V2CuGe4 (Cmcm)

The starting structure is that of Hf2CuSi4 (Cmcm), with Hf replaced by V, and Si replaced by Ge.

Method
VASP relaxed the atoms and the lattice in PBE, with PBE PAW potentials (V_pv, Cu, Ge_d), a 520 eV cutoff, Gaussian smearing of 0.1 eV and 7×7×7 k-points along the computed cell's own vectors. The spins are collinear and spin–orbit coupling is left out, so no moment has an orbital part. An atom's moment is the part within a sphere round it, so the atoms' moments needn't add up to the cell's.

Computing times, on virtual CPUs of a shared Intel Xeon server
Method | k-points | Work | Runs | Total CPU time
PBE (VASP) | 7×7×7 | 1 cell of 14 atoms, relaxed | 7 | 15 h
A total includes any relaxation, mostly from another method's geometry, and further runs for band edges, spin states, other properties or references, whose cells and meshes can differ.

The PBE formation energy is against the pure elements, each relaxed by the same method, and has no fitted corrections. In a test on known compounds, such values lay typically 0.05 eV per atom from measured enthalpies, and over 0.18 in one case of ten. It doesn't show whether the crystal is stable against other compounds.

Results
Property | Method and value
Net spin moment of the 14-atom cell | PBE gives 0.00 μB
Formation energy | PBE gives −0.065 eV/atom
Volume | PBE gives 14.80 Å³ per atom

In PBE the state given has no atom with a moment of 0.1 μB or more, and no gap or one of under 0.1 eV. Its spins started with sizes of 2.5 μB on V. The crystal was first relaxed from a start with parallel spins, and two other patterns of signs were then tried at that geometry. Both ended with much the same moments as the first. An order that wasn't tried may lie lower. The relaxation kept the symmetry of the atoms and their starting spins. Any distortions of under 0.02 Å were then averaged out.

Structure
The crystal is orthorhombic (Cmcm). Its 14-atom cell in JSON:
{"lattice_angstrom": [[0.0, 0.0, -3.6582], [-3.6072, 0.0, 0.0], [-1.8036, 15.6971, 0.0]], "species": ["V", "V", "V", "V", "Cu", "Cu", "Ge", "Ge", "Ge", "Ge", "Ge", "Ge", "Ge", "Ge"], "fractional": [[0.75, 0.9511, 0.0979], [0.25, 0.0489, 0.9021], [0.75, 0.6731, 0.6538], [0.25, 0.3269, 0.3462], [0.75, 0.2496, 0.5007], [0.25, 0.7504, 0.4993], [0.75, 0.5289, 0.9422], [0.25, 0.4711, 0.0578], [0.75, 0.3882, 0.2235], [0.25, 0.6118, 0.7765], [0.75, 0.1112, 0.7777], [0.25, 0.8888, 0.2223], [0.75, 0.8043, 0.3914], [0.25, 0.1957, 0.6086]]}

Spin moments in μB, in the same order of atoms:
PBE: 0.00 0.00 0.00 0.00 0.00 0.00 0.00 0.00 0.00 0.00 0.00 0.00 0.00 0.00